Relaxed structures: InSe

The crystal structure of InSe was changed from R3m to NiAs type or C2/m. The composition was held, and the atoms and the lattice relaxed within each structure's symmetry.

InSe (P63/mmc), unstable to distortion according to a learned potential, relaxed in PBE+D3(BJ):
{"group": "P6_3/mmc", "cell": {"a": 3.992, "c": 7.253}, "sites": [["In", "2a", 0, 0, 0], ["Se", "2c", "1/3", "2/3", 0.25]]}
